Relaxed structures: CuInTe2

In CuInTe2, every In atom was replaced by Al or Tl. Each began in the structure of CuInTe2, and the atoms and the lattice relaxed within its symmetry.

CuInTe2 (I-42d), relaxed in SOGGA (VASP):
{"group": "I-42d", "cell": {"a": 6.155, "c": 12.339}, "sites": [["Cu", "4a", 0, 0, 0], ["In", "4b", 0, 0, 0.5], ["Te", "8d", 0.2126, 0.75, 0.125]]}

CuAlTe2 (I-42d), relaxed in SOGGA (VASP):
{"group": "I-42d", "cell": {"a": 5.977, "c": 11.909}, "sites": [["Al", "4b", 0, 0, 0.5], ["Cu", "4a", 0, 0, 0], ["Te", "8d", 0.2367, 0.75, 0.125]]}

CuAlTe2 (I-42d), relaxed in LDA (CP2K):
{"group": "I-42d", "cell": {"a": 5.969, "c": 11.876}, "sites": [["Al", "4b", 0, 0, 0.5], ["Cu", "4a", 0, 0, 0], ["Te", "8d", 0.2394, 0.75, 0.125]]}

CuTlTe2 (I-42d), relaxed in SOGGA (VASP):
{"group": "I-42d", "cell": {"a": 6.214, "c": 12.504}, "sites": [["Cu", "4a", 0, 0, 0], ["Te", "8d", 0.2015, 0.75, 0.125], ["Tl", "4b", 0, 0, 0.5]]}

CuTlTe2 (I-42d), held on the lattice of CuInTe2, relaxed in SOGGA (VASP):
{"group": "I-42d", "cell": {"a": 6.155, "c": 12.339}, "sites": [["Cu", "4a", 0, 0, 0], ["Te", "8d", 0.2018, 0.75, 0.125], ["Tl", "4b", 0, 0, 0.5]]}
